Orthorhombic Zr4NiPd3P4 from first principles

This crystal was modelled from ZrNiBi (Pmma) by replacing 75% of the Ni by Pd in an ordered pattern, then replacing Bi by P.

Structure relaxed by r2SCAN+rVV10 in the program VASP. Also run on that structure: SOGGA11 (VASP). Relaxed separately: rev-vdW-DF2 (VASP).

Computing times, on virtual CPUs of a shared AMD EPYC server
Method | k-points | One run
r2SCAN+rVV10 (VASP) | 6×6×6 | not given
rev-vdW-DF2 (VASP) | 6×6×6 | not given
SOGGA11 (VASP) | 6×6×6 | not given
PBEsol+DMFT (w2dynamics) | 8×8×8 | 17 min on 16 CPUs
One run is the wall time to compute the 12-atom cell from scratch, at fixed geometry with those k-points, plus any analysis of its bands, orbitals and charges, which differs between methods. DMFT's k-points and times are for primitive cells, which can have fewer atoms, and one run covers its bands and all the iterations of its loop.

An atom moved by 1.0 Å as the cell relaxed, so its bonds may not be those that it was built with. The cell's proportions changed by 23% as it relaxed. A machine-learned potential finds that this structure, once disturbed, distorts and gains at least 271 meV per atom. The properties listed below are for a state with no moment on Ni. The formation energy's elemental references include orthorhombic P. SOGGA11 is a GGA of the Minnesota family, which keeps the gradient expansion to second order and was otherwise fitted to molecules. The density of states is a broadened average over interpolated bands, and can be 20% or more from the value at the Fermi level itself.

The crystal is orthorhombic (Fmm2). Its primitive cell in extended XYZ format, in Å:
12
Lattice="-3.5887 3.4301 0 3.5887 3.4301 0 0 -3.4301 -9.2717" pbc="T T T"
Pd -0.897 1.715 -0.692
Pd 1.226 -1.715 -8.483
Pd 0.569 1.715 -8.483
Ni -0.897 5.145 -1.142
Zr -0.897 -0.025 -6.839
Zr -0.897 3.455 -6.839
Zr 0.897 3.43 -2.296
Zr -2.692 3.43 -2.296
P -0.897 1.715 -3.083
P 2.692 1.715 -3.347
P -2.683 1.715 -6.066
P 0.888 1.715 -6.066

Method | Formation energy (eV/atom) | Volume per atom (Å³) | Density of states within 0.4 eV of E_F (states/eV per atom)
r2SCAN+rVV10 | −0.637 | 19.02 | 0.49
rev-vdW-DF2 | −0.594 | 18.68 | 0.56
SOGGA11 | n/a | n/a | 0.54

It has no band gap in r2SCAN+rVV10. Dynamical mean-field theory (PBEsol+DMFT in w2dynamics; U = 8.5 eV and J = 0.93 eV on Ni d; U = 5.1 eV and J = 0.7 eV on Pd d; a static U of 2 eV on P p) describes the paramagnet at 600 K. Such results depend on U and J, and some true Mott insulators stay metals. The paramagnet is a Fermi liquid. It has a mass enhancement of 1.1 and no large unscreened d moment.